Crystal record: Ni5CdO8 (P1)

The starting structure is that of Fe5ZnO8 (F-43m), with Fe replaced by Ni, and Zn replaced by Cd.

VASP relaxed the atoms and the lattice in PBE+U, with PBE PAW potentials (O, Ni_pv, Cd), a 520 eV cutoff, Gaussian smearing of 0.05 eV, U = 6.2 eV on Ni d and 5×5×5 k-points along the computed cell's own vectors. r2SCAN was run once at that geometry, with no U, from the same starting spins. The spins are collinear and spin–orbit coupling is left out, so no moment has an orbital part. An atom's moment is the part within a sphere round it, so the atoms' moments needn't add up to the cell's. In a test, such moments on V to Ni lay typically 0.2 to 0.4 μB from measured ordered moments. In a test, a search of spin orders like the one below ended with antiparallel spins for three in four known antiferromagnets, and with parallel ones for seven in eight ferromagnets.

Computing times, on virtual CPUs of a shared server
Method | k-points | Work | Runs | Total CPU time
PBE+U (VASP) | 5×5×5 | 1 cell of 14 atoms, relaxed | 82 | 58 h
r2SCAN (VASP) | 5×5×5 | 1 cell of 14 atoms, fixed geometry | 1 | 4.8 h
A total includes any relaxation, mostly from another method's geometry, and further runs for band edges, spin states, other properties or references, whose cells and meshes can differ.

The relaxed crystal lies within 0.1 Å of the higher symmetry I-4. In a test of crystals so near a higher symmetry, about one in twenty had stopped over 1 meV per atom short of its minimum. In a metal, r2SCAN tends to overstate moments. The PBE+U formation energy is against the pure elements, each relaxed by the same method but with no U on Ni. It includes the fitted corrections of Wang et al. (2021) that the Materials Project uses: −0.687 eV for each O and −2.541 eV for each Ni. In a test on known compounds, such values lay typically 0.05 eV per atom from measured enthalpies, and over 0.18 in one case of ten. It doesn't show whether the crystal is stable against other compounds.

The crystal is triclinic, P1 (No. 1), with a = 5.921 Å, b = 5.934 Å, c = 5.943 Å, α = 118.7°, β = 118.9°, γ = 91.3°. These and the sites are of the conventional cell, and the computed one has 14 atoms.

Element | Site | Position | Spin moment in PBE+U (μB) | Spin moment in r2SCAN (μB)
O | 1a | 0.8678, 0.1164, 0.2069 | −0.13 | −0.07
O | 1a | 0.8816, 0.0949, 0.7511 | −0.14 | −0.08
O | 1a | 0.9175, 0.6644, 0.7957 | −0.14 | −0.07
O | 1a | 0.3381, 0.1233, 0.2395 | −0.13 | −0.06
O | 1a | 0.9342, 0.6244, 0.2640 | −0.13 | 0.03
O | 1a | 0.3282, 0.0673, 0.6842 | −0.12 | 0.04
O | 1a | 0.3609, 0.6685, 0.7335 | −0.13 | 0.04
O | 1a | 0.3816, 0.6392, 0.3112 | −0.14 | 0.03
Ni | 1a | 0.7479, 0.2548, 0.4984 | −1.82 | −1.67
Ni | 1a | 0.6266, 0.8806, 0.7525 | 1.30 | 0.96
Ni | 1a | 0.1268, 0.8720, 0.2442 | 1.26 | 0.95
Ni | 1a | 0.1293, 0.3738, 0.2534 | 1.29 | 0.97
Ni | 1a | 0.1212, 0.8763, 0.7443 | 1.26 | 0.93
Cd | 1a | 0.5012, 0.4979, 0.9973 | −0.01 | 0.01

Net spin moment of the 14-atom cell: PBE+U gives 2.00 μB, r2SCAN gives 2.00 μB
Formation energy: PBE+U gives −1.048 eV/atom
Volume: PBE+U gives 10.81 Å³ per atom

In PBE+U the state given has antiparallel spins that don't cancel, and no gap or one of under 0.1 eV. Its spins started with sizes of 1 μB on Ni. The crystal was first relaxed from a start with parallel spins, and two other patterns of signs were then tried at that geometry. The lower lay 98 meV per atom of Ni below the first state, so it was relaxed in its turn and was taken further. The first had parallel spins, with a net moment of 8.00 μB for this cell. An order that wasn't tried may lie lower. While the symmetry was kept, the lowest of these states had partly filled d levels and no gap. So it was relaxed again with no symmetry, which lets the d orbitals fill otherwise. That lowered it by 18 meV per atom, and gave the structure and values here. The orders weren't compared again. Any distortions of under 0.02 Å were then averaged out. The crystal started in the space group F-43m and ended in P1. That change may belong to this one state at 0 K, and need not be seen in a sample.